Relaxed structures: CaAsN

In CaAsN, every As atom was replaced by P, Sb or Bi. Each began in the structure of CaAsN, and the atoms and the lattice relaxed within its symmetry.

CaAsN (P21/m), relaxed in PBE0 (VASP):
{"group": "P2_1/m", "cell": {"a": 5.057, "b": 3.885, "c": 5.641, "beta": 97.72}, "sites": [["As", "2e", 0.3315, 0.25, 0.9483], ["Ca", "2e", 0.2298, 0.75, 0.3879], ["N", "2e", 0.2645, 0.25, 0.6275]]}

CaAsN (P21/m), relaxed in rev-vdW-DF2 (CP2K):
{"group": "P2_1/m", "cell": {"a": 5.036, "b": 3.996, "c": 5.593, "beta": 96.79}, "sites": [["As", "2e", 0.3244, 0.25, 0.9487], ["Ca", "2e", 0.2321, 0.75, 0.3903], ["N", "2e", 0.2619, 0.25, 0.6184]]}

CaPN (P21/m), relaxed in HSE06 (our DFT code):
{"group": "P2_1/m", "cell": {"a": 5.11, "b": 3.612, "c": 5.484, "beta": 101.13}, "sites": [["Ca", "2e", 0.2156, 0.75, 0.3589], ["N", "2e", 0.2699, 0.25, 0.6371], ["P", "2e", 0.3516, 0.25, 0.9387]]}

CaSbN (P21/m), relaxed in PBE0 (VASP):
{"group": "P2_1/m", "cell": {"a": 4.922, "b": 4.319, "c": 5.856, "beta": 91.85}, "sites": [["Ca", "2e", 0.2446, 0.75, 0.4404], ["N", "2e", 0.2541, 0.25, 0.6192], ["Sb", "2e", 0.2941, 0.25, 0.9635]]}

CaSbN (P21/m), relaxed in HSE06 (our DFT code):
{"group": "P2_1/m", "cell": {"a": 4.926, "b": 4.323, "c": 5.839, "beta": 91.83}, "sites": [["Ca", "2e", 0.2446, 0.75, 0.4406], ["N", "2e", 0.254, 0.25, 0.6184], ["Sb", "2e", 0.2934, 0.25, 0.9627]]}

CaBiN (Pmmn), relaxed in rev-vdW-DF2 (CP2K):
{"group": "Pmmn", "origin": 2, "cell": {"a": 4.802, "b": 4.825, "c": 5.704}, "sites": [["Bi", "2a", 0.25, 0.25, 0.029], ["Ca", "2b", 0.25, 0.75, 0.4979], ["N", "2a", 0.25, 0.25, 0.4171]]}

CaPN (P21/m), held on the lattice of CaAsN, relaxed in r2SCAN (our DFT code):
{"group": "P2_1/m", "cell": {"a": 5.055, "b": 3.939, "c": 5.58, "beta": 97.73}, "sites": [["Ca", "2e", 0.2257, 0.75, 0.3727], ["N", "2e", 0.2715, 0.25, 0.6426], ["P", "2e", 0.3453, 0.25, 0.94]]}

CaPN (P21/m), held on the lattice of CaAsN, relaxed in HSE06 (our DFT code):
{"group": "P2_1/m", "cell": {"a": 5.052, "b": 3.902, "c": 5.628, "beta": 97.79}, "sites": [["Ca", "2e", 0.2266, 0.75, 0.3763], ["N", "2e", 0.2727, 0.25, 0.6478], ["P", "2e", 0.3476, 0.25, 0.9422]]}
